Relaxed structures: Zr2GeSiO8

One point defect at a time was put into Zr2GeSiO8: O vacancy (next to 1 Ge); O vacancy (next to 1 Si); Ge-on-Zr antisite (site 2 of 2). The perfect cell has 24 atoms. Its lattice was held, and the atoms relaxed.

A neutral O vacancy (next to 1 Ge) in Zr2GeSiO8 (I-4), 24-atom cell, relaxed in PBE (GPAW):
23
Lattice="-2.4224 -2.4224 -5.3222 2.4224 2.4224 -5.3222 4.8447 -4.8447 0" pbc="T T T"
Zr 2.451 -2.49 -10.56
O 1.296 -0.795 -9.89
O 3.662 -4.05 -9.819
Zr 2.452 -4.839 -8.005
Zr 2.298 -0.088 -8.01
O 0.781 -1.079 -7.175
O 4.043 -3.726 -7.096
O 3.23 -6.023 -6.165
O 3.219 -1.156 -6.156
O 1.727 1.236 -6.237
O 1.584 -3.639 -6.124
Si -2.377 -2.411 -5.332
Si 2.414 -2.407 -5.33
Zr 0.042 0.026 -5.312
O 3.634 -3.218 -4.505
O 1.207 -1.602 -4.485
O 1.084 0.847 -3.573
O 3.753 -5.662 -3.542
O 1.086 -4.025 -3.511
O 3.796 -0.819 -3.492
Ge 2.444 -4.816 -2.647
Ge 2.248 -0.234 -2.48
O 3.184 -3.405 -1.808

A neutral O vacancy (next to 1 Si) in Zr2GeSiO8 (I-4), 24-atom cell, relaxed in PBE (GPAW):
23
Lattice="-2.4224 -2.4224 -5.3222 2.4224 2.4224 -5.3222 4.8447 -4.8447 0" pbc="T T T"
O 3.652 -4.037 -9.802
O 1.251 -0.802 -9.829
Ge 0.011 -2.44 -7.969
Zr 2.408 -0.056 -7.94
O 4.035 -3.777 -7.147
O 0.801 -1.084 -7.092
O 3.234 -6.052 -6.169
O 1.611 1.214 -6.157
O 1.584 -3.613 -6.137
O 3.223 -1.185 -6.142
Zr 4.797 -4.777 -5.336
Si -2.409 -2.425 -5.324
Si 2.288 -2.319 -5.197
O 3.637 -3.221 -4.501
O 1.102 0.773 -3.558
O 3.821 -5.684 -3.539
O 1.096 -4.014 -3.528
O 3.785 -0.816 -3.518
Ge 2.449 -4.861 -2.69
Zr 4.847 -2.434 -2.671
O 3.257 -3.52 -1.805
O 1.593 -1.376 -1.842
Zr 2.432 -2.435 -0.024

A neutral Ge-on-Zr antisite (site 2 of 2) in Zr2GeSiO8 (I-4), 24-atom cell, relaxed in PBE (GPAW):
24
Lattice="-2.4224 -2.4224 -5.3222 2.4224 2.4224 -5.3222 4.8447 -4.8447 0" pbc="T T T"
Ge 2.422 -2.422 -10.384
O 3.59 -3.984 -9.859
O 1.254 -0.86 -9.859
Ge 4.832 -2.461 -7.991
Ge 0.013 -2.384 -7.991
O 3.974 -3.773 -7.111
O 0.871 -1.072 -7.111
O 3.248 -6.064 -6.179
O 1.596 1.219 -6.179
O 1.552 -3.697 -6.101
O 3.293 -1.147 -6.101
Si 2.422 -2.422 -5.335
Zr 0 0 -5.334
O 3.632 -3.24 -4.497
O 1.213 -1.605 -4.497
O 3.737 -5.719 -3.563
O 1.108 0.874 -3.563
O 1.037 -4.05 -3.523
O 3.807 -0.795 -3.523
Zr 4.778 -2.465 -2.642
Zr 0.067 -2.38 -2.642
O 3.245 -3.542 -1.854
O 1.6 -1.302 -1.854
Si 0 0 -0.034
